Relaxed structures: MgTi2O5

In MgTi2O5, every Ti atom was replaced by Zr, Sn or Hf. Each began in the structure of MgTi2O5, and the atoms and the lattice relaxed within its symmetry.

MgTi2O5 (Cmcm), relaxed in LAK (VASP):
{"group": "Cmcm", "cell": {"a": 3.76, "b": 9.801, "c": 10.06}, "sites": [["Mg", "4c", 0, 0.1944, 0.75], ["O", "4c", 0, 0.2187, 0.25], ["O", "8f", 0, 0.0469, 0.6132], ["O", "8f", 0, 0.3122, 0.563], ["Ti", "8f", 0, 0.1338, 0.067]]}

MgZr2O5 (Cmcm), relaxed in LAK (VASP):
{"group": "Cmcm", "cell": {"a": 3.989, "b": 10.43, "c": 10.535}, "sites": [["Mg", "4c", 0, 0.1834, 0.75], ["O", "4c", 0, 0.2324, 0.25], ["O", "8f", 0, 0.0484, 0.614], ["O", "8f", 0, 0.3044, 0.5701], ["Zr", "8f", 0, 0.1367, 0.0703]]}

MgSn2O5 (Cmcm), relaxed in LAK (VASP):
{"group": "Cmcm", "cell": {"a": 3.938, "b": 10.359, "c": 10.257}, "sites": [["Mg", "4c", 0, 0.1864, 0.75], ["O", "4c", 0, 0.2259, 0.25], ["O", "8f", 0, 0.0516, 0.6149], ["O", "8f", 0, 0.3053, 0.5648], ["Sn", "8f", 0, 0.1352, 0.0671]]}

MgHf2O5 (Cmcm), relaxed in LAK (VASP):
{"group": "Cmcm", "cell": {"a": 3.949, "b": 10.312, "c": 10.438}, "sites": [["Hf", "8f", 0, 0.1366, 0.0689], ["Mg", "4c", 0, 0.1842, 0.75], ["O", "4c", 0, 0.2282, 0.25], ["O", "8f", 0, 0.049, 0.6134], ["O", "8f", 0, 0.3065, 0.5672]]}

MgHf2O5 (Cmcm), held on the lattice of MgTi2O5, relaxed in r2SCAN (VASP):
{"group": "Cmcm", "cell": {"a": 3.739, "b": 9.729, "c": 10.003}, "sites": [["Hf", "8f", 0, 0.1363, 0.0703], ["Mg", "4c", 0, 0.1909, 0.75], ["O", "4c", 0, 0.2374, 0.25], ["O", "8f", 0, 0.0527, 0.6172], ["O", "8f", 0, 0.3063, 0.5707]]}

MgHf2O5 (Cmcm), held on the lattice of MgTi2O5, relaxed in LAK (VASP):
{"group": "Cmcm", "cell": {"a": 3.762, "b": 9.798, "c": 10.064}, "sites": [["Hf", "8f", 0, 0.1361, 0.0709], ["Mg", "4c", 0, 0.1899, 0.75], ["O", "4c", 0, 0.2377, 0.25], ["O", "8f", 0, 0.0525, 0.617], ["O", "8f", 0, 0.3065, 0.571]]}
